Monoclinic CsRb2LaF6 from first principles

The starting structure is a calculated one from the Alexandria database (agm002211131).

Method
The DFT code relaxed the cell in HSE06, with the DFT code's soft PAW datasets, plane waves to 420 eV, Gaussian smearing of 0.02 eV. A copy was also relaxed with r2SCAN, the machine-learned potential PET-MAD-S 1.6 and PBEsol.

Computing times, on virtual CPUs of a shared AMD EPYC server
Method | k-points | One run
HSE06 | 5×5×5 | 52 s on 4 CPUs
PBEsol | 5×5×5 | 44 s on 1 CPU
r2SCAN | 5×5×5 | 77 s on 1 CPU
r2SCAN+SOC | 5×5×5 | 68 s on 2 CPUs
HSEsol | 3×3×3 | 43 s on 1 CPU
PET-MAD-S 1.6 | n/a | under 1 s on 1 CPU
One run is the wall time to compute the 10-atom cell from scratch, at fixed geometry with those k-points, plus any analysis of its bands, orbitals and charges, which differs between methods.

Properties
Property | HSE06 | r2SCAN | PET-MAD-S 1.6 | PBEsol
Band gap (eV) | 7.53 | 6.38 | n/a | 5.71
Formation energy (eV/atom) | −3.382 | −3.492 | −3.515 | −3.260
Volume per atom (Å³) | 24.85 | 24.25 | 24.16 | 23.86
Bulk modulus (GPa) | n/a | n/a | 26 | 25
Harmonic-mean electron mass (m_e) | n/a | 0.556 | n/a | 0.540
Shear modulus (GPa) | n/a | n/a | 8 | 9
Debye temperature from elasticity (K) | n/a | n/a | 169 | 173
Highest TO phonon at Γ (cm⁻¹) | n/a | n/a | 414 | 424

In HSE06 the gap is direct.

Stability
At 0 K, PBEsol finds it unstable, with imaginary vibration at the zone centre (down to 28i cm⁻¹).

Structure
The crystal is monoclinic (C2/m). Its primitive cell in POSCAR format:
CsRb2LaF6
1.0
6.0518 -3.5426 0.0166
6.0518 3.5426 0.0166
-3.9031 0 5.7858
F Rb Cs La
6 2 1 1
Direct
0.2952 0.2952 0.1465
0.7048 0.7048 0.8535
0.8106 0.3562 0.371
0.1894 0.6438 0.629
0.6438 0.1894 0.629
0.3562 0.8106 0.371
0.2476 0.2476 0.71
0.7524 0.7524 0.29
0 0 0
0.5 0.5 0.5

Cs has 6 F at 2.92 to 3.12 Å; Rb has 5 F at 2.77 to 2.90 Å; La has 6 F at 2.33 Å.